Relaxed structures: TiVO4

Biaxial strain was applied to TiVO4 in the (010) plane. Positive strain is tensile. Indices refer to the conventional cell of the ordered crystal (Cm). The atoms and the rest of the lattice relaxed, so that the only stress is the imposed one.

TiVO4 (Cm), spin-polarized, relaxed in PBE (Quantum ESPRESSO):
{"group": "Cm", "cell": {"a": 12.12, "b": 3.75, "c": 6.538, "beta": 106.62}, "sites": [["O", "2a", 0.0553, 0, 0.3642], ["O", "2a", 0.1354, 0.5, 0.71], ["O", "2a", 0.1354, 0, 0.0123], ["O", "2a", 0.2391, 0.5, 0.3462], ["O", "2a", 0.2615, 0, 0.6506], ["O", "2a", 0.3604, 0, 0.2909], ["O", "2a", 0.3659, 0.5, 0.998], ["O", "2a", 0.4409, 0.5, 0.6283], ["Ti", "2a", 0.0997, 0, 0.7089], ["Ti", "2a", 0.3047, 0.5, 0.718], ["V", "2a", 0.2002, 0, 0.2821], ["V", "2a", 0.4016, 0.5, 0.2905]]}

TiVO4 (Cm), -1.2% biaxial strain in the (010) plane, spin-polarized, relaxed in PBE (Quantum ESPRESSO):
{"group": "Cm", "cell": {"a": 11.974, "b": 3.785, "c": 6.46, "beta": 106.64}, "sites": [["O", "2a", 0.0563, 0, 0.3643], ["O", "2a", 0.1334, 0.5, 0.7086], ["O", "2a", 0.1357, 0, 0.0125], ["O", "2a", 0.2385, 0.5, 0.3454], ["O", "2a", 0.2623, 0, 0.6507], ["O", "2a", 0.3625, 0, 0.2927], ["O", "2a", 0.3654, 0.5, 0.998], ["O", "2a", 0.4404, 0.5, 0.6281], ["Ti", "2a", 0.1004, 0, 0.7084], ["Ti", "2a", 0.3025, 0.5, 0.7155], ["V", "2a", 0.2017, 0, 0.2847], ["V", "2a", 0.4009, 0.5, 0.2912]]}

TiVO4 (Cm), +1.2% biaxial strain in the (010) plane, spin-polarized, relaxed in PBE (Quantum ESPRESSO):
{"group": "Cm", "cell": {"a": 12.265, "b": 3.716, "c": 6.617, "beta": 106.64}, "sites": [["O", "2a", 0.0545, 0, 0.3646], ["O", "2a", 0.135, 0, 0.0122], ["O", "2a", 0.1371, 0.5, 0.712], ["O", "2a", 0.239, 0.5, 0.3462], ["O", "2a", 0.2612, 0, 0.6515], ["O", "2a", 0.3584, 0, 0.2892], ["O", "2a", 0.3669, 0.5, 0.9982], ["O", "2a", 0.4413, 0.5, 0.6288], ["Ti", "2a", 0.0989, 0, 0.7083], ["Ti", "2a", 0.3068, 0.5, 0.7207], ["V", "2a", 0.1988, 0, 0.2787], ["V", "2a", 0.4021, 0.5, 0.2896]]}

TiVO4 (Cm), +2.4% biaxial strain in the (010) plane, spin-polarized, relaxed in PBE (Quantum ESPRESSO):
{"group": "Cm", "cell": {"a": 12.411, "b": 3.681, "c": 6.696, "beta": 106.64}, "sites": [["O", "2a", 0.0538, 0, 0.3658], ["O", "2a", 0.1346, 0, 0.012], ["O", "2a", 0.1386, 0.5, 0.7139], ["O", "2a", 0.2384, 0.5, 0.3456], ["O", "2a", 0.2614, 0, 0.6537], ["O", "2a", 0.3567, 0, 0.2877], ["O", "2a", 0.368, 0.5, 0.9986], ["O", "2a", 0.4418, 0.5, 0.6298], ["Ti", "2a", 0.0978, 0, 0.706], ["Ti", "2a", 0.3088, 0.5, 0.7239], ["V", "2a", 0.1975, 0, 0.2744], ["V", "2a", 0.4026, 0.5, 0.2886]]}

TiVO4 (Cm), +2.4% biaxial strain in the (010) plane, other dimensions held, spin-polarized, relaxed in PBE (Quantum ESPRESSO):
{"group": "Cm", "cell": {"a": 12.411, "b": 3.75, "c": 6.696, "beta": 106.64}, "sites": [["O", "2a", 0.0527, 0, 0.3652], ["O", "2a", 0.1369, 0.5, 0.7113], ["O", "2a", 0.1372, 0, 0.0132], ["O", "2a", 0.2404, 0.5, 0.3459], ["O", "2a", 0.2606, 0, 0.6536], ["O", "2a", 0.3578, 0, 0.2887], ["O", "2a", 0.3651, 0.5, 0.9976], ["O", "2a", 0.4421, 0.5, 0.6328], ["Ti", "2a", 0.0982, 0, 0.7058], ["Ti", "2a", 0.3066, 0.5, 0.722], ["V", "2a", 0.2004, 0, 0.2758], ["V", "2a", 0.402, 0.5, 0.2882]]}
